Relaxed structures: TaNbO5

Biaxial strain was applied to TaNbO5 in the (001) plane. Positive strain is tensile. Indices refer to the conventional cell of the ordered crystal (Pmn21). The atoms and the rest of the lattice relaxed, so that the only stress is the imposed one.

TaNbO5 (Pmn21), +0.8% biaxial strain in the (001) plane, relaxed in PBE (Quantum ESPRESSO):
{"group": "Pmn2_1", "cell": {"a": 3.891, "b": 3.982, "c": 12.974}, "sites": [["Nb", "2a", 0, 0.9374, 0.8545], ["O", "2a", 0, 0.0056, 0.315], ["O", "2a", 0, 0.0063, 0.6835], ["O", "2a", 0, 0.4861, 0.1483], ["O", "2a", 0, 0.4888, 0.8509], ["O", "2a", 0, 0.9899, 0.9996], ["Ta", "2a", 0, 0.9496, 0.1482]]}

TaNbO5 (Pmn21), +1.6% biaxial strain in the (001) plane, relaxed in PBE (Quantum ESPRESSO):
{"group": "Pmn2_1", "cell": {"a": 3.922, "b": 4.014, "c": 12.892}, "sites": [["Nb", "2a", 0, 0.9329, 0.8537], ["O", "2a", 0, 0.0074, 0.3153], ["O", "2a", 0, 0.0085, 0.6829], ["O", "2a", 0, 0.4859, 0.149], ["O", "2a", 0, 0.4893, 0.8505], ["O", "2a", 0, 0.9896, 0.9996], ["Ta", "2a", 0, 0.9434, 0.149]]}

TaNbO5 (Pmn21), +2.4% biaxial strain in the (001) plane, relaxed in PBE (Quantum ESPRESSO):
{"group": "Pmn2_1", "cell": {"a": 3.953, "b": 4.045, "c": 12.814}, "sites": [["Nb", "2a", 0, 0.9291, 0.8529], ["O", "2a", 0, 0.0091, 0.3157], ["O", "2a", 0, 0.0107, 0.6824], ["O", "2a", 0, 0.4864, 0.1496], ["O", "2a", 0, 0.4902, 0.8502], ["O", "2a", 0, 0.9896, 0.9995], ["Ta", "2a", 0, 0.9382, 0.1497]]}

TaNbO5 (Pmn21), +2.4% biaxial strain in the (001) plane, other dimensions held, relaxed in PBE (Quantum ESPRESSO):
{"group": "Pmn2_1", "cell": {"a": 3.953, "b": 4.045, "c": 13.06}, "sites": [["Nb", "2a", 0, 0.9364, 0.8543], ["O", "2a", 0, 0.0059, 0.3144], ["O", "2a", 0, 0.0079, 0.6833], ["O", "2a", 0, 0.4919, 0.1485], ["O", "2a", 0, 0.4968, 0.8512], ["O", "2a", 0, 0.9906, 0.9996], ["Ta", "2a", 0, 0.9449, 0.1488]]}
